Relaxed structures: TiSi2C3

In TiSi2C3, every Ti atom was replaced by Ge, Zr or Hf. Each began in the structure of TiSi2C3, and the atoms and the lattice relaxed within its symmetry.

TiSi2C3 (P63mc), relaxed in PBEsol (VASP):
{"group": "P6_3mc", "cell": {"a": 3.139, "c": 15.701}, "sites": [["C", "2a", 0, 0, 0.3669], ["C", "2b", "1/3", "2/3", 0.0496], ["C", "2b", "1/3", "2/3", 0.7085], ["Si", "2b", "1/3", "2/3", 0.1696], ["Si", "2b", "1/3", "2/3", 0.8303], ["Ti", "2a", 0, 0, 0.4982]]}

GeSi2C3 (P63mc), relaxed in PBEsol (VASP):
{"group": "P6_3mc", "cell": {"a": 3.129, "c": 15.354}, "sites": [["C", "2a", 0, 0, 0.3705], ["C", "2b", "1/3", "2/3", 0.0457], ["C", "2b", "1/3", "2/3", 0.7078], ["Ge", "2a", 0, 0, 0.0002], ["Si", "2b", "1/3", "2/3", 0.1678], ["Si", "2b", "1/3", "2/3", 0.8311]]}

ZrSi2C3 (P63mc), unstable to distortion according to a learned potential, relaxed in PBEsol (VASP):
{"group": "P6_3mc", "cell": {"a": 3.211, "c": 16.332}, "sites": [["C", "2a", 0, 0, 0.3606], ["C", "2b", "1/3", "2/3", 0.0575], ["C", "2b", "1/3", "2/3", 0.7087], ["Si", "2b", "1/3", "2/3", 0.1726], ["Si", "2b", "1/3", "2/3", 0.8261], ["Zr", "2a", 0, 0, 0.4976]]}

HfSi2C3 (P63mc), unstable to distortion according to a learned potential, relaxed in PBEsol (VASP):
{"group": "P6_3mc", "cell": {"a": 3.208, "c": 16.204}, "sites": [["C", "2a", 0, 0, 0.3619], ["C", "2b", "1/3", "2/3", 0.056], ["C", "2b", "1/3", "2/3", 0.7086], ["Hf", "2a", 0, 0, 0.498], ["Si", "2b", "1/3", "2/3", 0.1719], ["Si", "2b", "1/3", "2/3", 0.8267]]}

GeSi2C3 (P63mc), held on the lattice of TiSi2C3, relaxed in PBEsol (VASP):
{"group": "P6_3mc", "cell": {"a": 3.139, "c": 15.701}, "sites": [["C", "2a", 0, 0, 0.3707], ["C", "2b", "1/3", "2/3", 0.046], ["C", "2b", "1/3", "2/3", 0.7081], ["Ge", "2a", 0, 0, 0], ["Si", "2b", "1/3", "2/3", 0.1675], ["Si", "2b", "1/3", "2/3", 0.8308]]}
